Relaxed structures: VN

In VN, every V atom was replaced by Zr or Hf. Each began in the structure of VN, and the atoms and the lattice relaxed within its symmetry.

HfN (P-6m2), relaxed in PBE (VASP):
{"group": "P-6m2", "cell": {"a": 3.093, "c": 2.901}, "sites": [["Hf", "1d", "1/3", "2/3", 0.5], ["N", "1a", 0, 0, 0]]}
